Relaxed structures from a DFT study of Hf on Cu's site in Cu2O (Pn-3m)

They can include metastable forms and reference structures, such as a clean host or a free molecule. Learned potentials proposed many of the starting structures, and made any amorphous part.

A periodic cell (35 Cu, 1 Hf and 18 O atoms, charge +2, net moment 1 μB), relaxed in DD-RSH-CAM:
54
Lattice="0 -4.2466 -8.4931 -8.4931 0 4.2466 -4.2466 8.4931 0" pbc="T T T"
O -3.268 1.599 -7.605
Hf -4.255 3.374 -7.646
Cu -2.153 0.231 -6.521
Cu -6.585 4.45 -6.497
Cu -4.339 -2.028 -6.356
Cu -6.361 -0.06 -6.26
O -5.209 3.343 -5.866
Cu -4.233 1.414 -5.711
O -1.101 -0.985 -5.455
O -9.331 3.363 -5.484
O -5.367 -1.136 -5.125
Cu -6.266 2.249 -4.454
Cu -10.329 2.216 -4.423
Cu -4.229 4.202 -4.419
Cu -2.071 -2.044 -4.307
Cu -8.461 0.093 -4.254
Cu -8.343 4.356 -4.307
Cu -6.465 -2.279 -4.213
Cu -2.147 2.026 -4.182
Cu -4.257 -0.162 -3.986
O -7.356 1.173 -3.27
O -7.516 -3.406 -3.179
O -7.316 5.372 -3.18
O -3.16 0.993 -3.022
Cu -8.534 -2.11 -2.219
Cu -6.4 0.015 -2.175
Cu -8.446 2.117 -2.151
Cu -4.247 2.142 -2.072
Cu -6.302 4.253 -2.138
Cu -8.47 6.341 -2.12
Cu -4.238 6.409 -2.149
Cu -10.402 4.338 -2.045
Cu -2.032 0.023 -1.948
O -5.371 -1.126 -1.122
O -9.539 3.058 -1.014
O -5.295 3.221 -1.021
O -5.201 7.442 -0.873
Cu -6.539 6.26 -0.154
Cu -8.558 0.018 -0.057
Cu -4.342 0.029 -0.11
Cu -6.415 2.146 0.004
Cu -2.202 2.268 -0.032
Cu -8.486 4.126 0.042
Cu -4.271 4.41 0.025
Cu -10.663 6.319 -0.033
O -3.392 1.251 0.91
O -11.739 5.27 1.027
O -7.508 1.056 1.052
O -7.412 5.183 1.082
Cu -6.336 0.064 2.049
Cu -8.398 6.383 2.037
Cu -8.516 2.14 2.148
Cu -10.62 4.273 2.102
O -9.535 3.26 3.211

A periodic cell (35 Cu, 1 Hf and 18 O atoms, charge +1), relaxed in DD-RSH-CAM:
54
Lattice="0 -4.2466 -8.4931 -8.4931 0 4.2466 -4.2466 8.4931 0" pbc="T T T"
O -3.189 0.917 -7.442
Cu -6.151 0.218 -6.469
Cu -2.074 -0.1 -6.367
Cu -4.151 2.083 -6.383
Cu -4.354 -2.229 -6.165
Cu -6.448 4.041 -6.203
O -0.963 -1.123 -5.299
O -5.142 -0.86 -5.271
O -5.157 3.144 -5.26
O -9.384 2.885 -5.228
Cu -8.197 -0.066 -4.622
Cu -2.029 -2.185 -4.241
Cu -6.217 -1.931 -4.19
Cu -4.094 0.182 -4.225
Cu -10.534 1.878 -4.234
Cu -6.285 2.092 -4.196
Cu -8.402 4.096 -4.2
Cu -4.136 4.186 -4.131
O -7.529 -3.169 -3.534
O -7.447 1.044 -3.191
O -3.084 1.249 -3.154
O -7.344 5.254 -3.183
Cu -10.719 4.233 -2.413
Cu -2.255 -0.166 -2.273
Cu -8.491 -2.199 -2.213
Cu -4.247 -2.153 -2.246
Cu -8.509 2.13 -2.168
Cu -6.457 -0.059 -2.137
Cu -6.327 4.137 -2.083
Cu -4.293 2.078 -2.029
Cu -4.102 6.367 -2.039
O -9.586 3.318 -1.251
O -5.447 -1.254 -1.177
O -0.834 -0.768 -1.139
O -5.439 2.992 -0.91
Cu -8.411 4.479 -0.401
Cu -6.147 6.577 -0.135
Cu -4.483 -0.283 0.048
Cu -10.513 2.283 -0.023
Cu -4.308 4.091 0.047
Cu -10.646 6.187 0.031
Cu -8.461 -0.11 0.137
Cu -6.48 1.933 0.247
Cu -2.593 1.672 0.378
O -7.258 5.408 0.743
O -11.56 5.152 1.263
O -3.625 0.603 1.419
O -7.511 0.839 1.466
Cu -8.27 3.253 1.617
Cu -8.364 6.185 2.035
Cu -6.21 -0.309 2.197
Cu -10.607 3.912 2.384
Hf -8.563 1.11 3.259
O -9.895 2.51 3.573

A periodic cell (36 Cu and 18 O atoms), relaxed in DD-RSH-CAM:
54
Lattice="0 -4.2466 -8.4931 -8.4931 0 4.2466 -4.2466 8.4931 0" pbc="T T T"
O -3.194 1.077 -7.436
Cu -4.252 -2.111 -6.385
Cu -2.131 0.015 -6.378
Cu -4.25 2.141 -6.376
Cu -6.375 4.26 -6.381
O -5.309 -1.048 -5.321
O -1.066 -1.042 -5.316
O -9.58 3.209 -5.321
O -5.31 3.205 -5.317
Cu -6.375 -2.106 -4.263
Cu -2.129 -2.105 -4.258
Cu -8.503 0.019 -4.258
Cu -4.246 0.016 -4.261
Cu -10.635 2.143 -4.256
Cu -6.372 2.143 -4.257
Cu -8.51 4.267 -4.262
Cu -4.253 4.272 -4.254
O -7.445 -3.16 -3.201
O -7.438 1.082 -3.199
O -3.182 1.077 -3.199
O -7.44 5.325 -3.202
Cu -8.502 -2.102 -2.135
Cu -4.257 -2.107 -2.144
Cu -6.379 0.018 -2.141
Cu -2.132 0.013 -2.132
Cu -8.498 2.144 -2.143
Cu -4.244 2.143 -2.144
Cu -10.634 4.268 -2.14
Cu -6.373 4.267 -2.145
Cu -4.262 6.391 -2.125
O -5.321 -1.048 -1.084
O -9.564 3.202 -1.086
O -5.305 3.207 -1.089
O -5.328 7.443 -1.061
Cu -8.496 0.025 -0.013
Cu -4.258 0.007 -0.015
Cu -0.017 0.019 -0.008
Cu -10.619 2.139 -0.019
Cu -2.137 2.134 -0.009
Cu -6.367 2.151 -0.025
Cu -8.514 4.256 -0.003
Cu -4.25 4.264 -0.014
Cu -10.628 6.392 -0.013
Cu -6.385 6.381 0.007
O -7.434 1.098 1.038
O -3.197 1.065 1.052
O -11.689 5.337 1.057
O -7.459 5.313 1.07
Cu -6.384 0.033 2.106
Cu -8.497 2.168 2.1
Cu -10.633 4.27 2.118
Cu -6.378 4.261 2.12
Cu -8.519 6.386 2.119
O -9.574 3.204 3.176
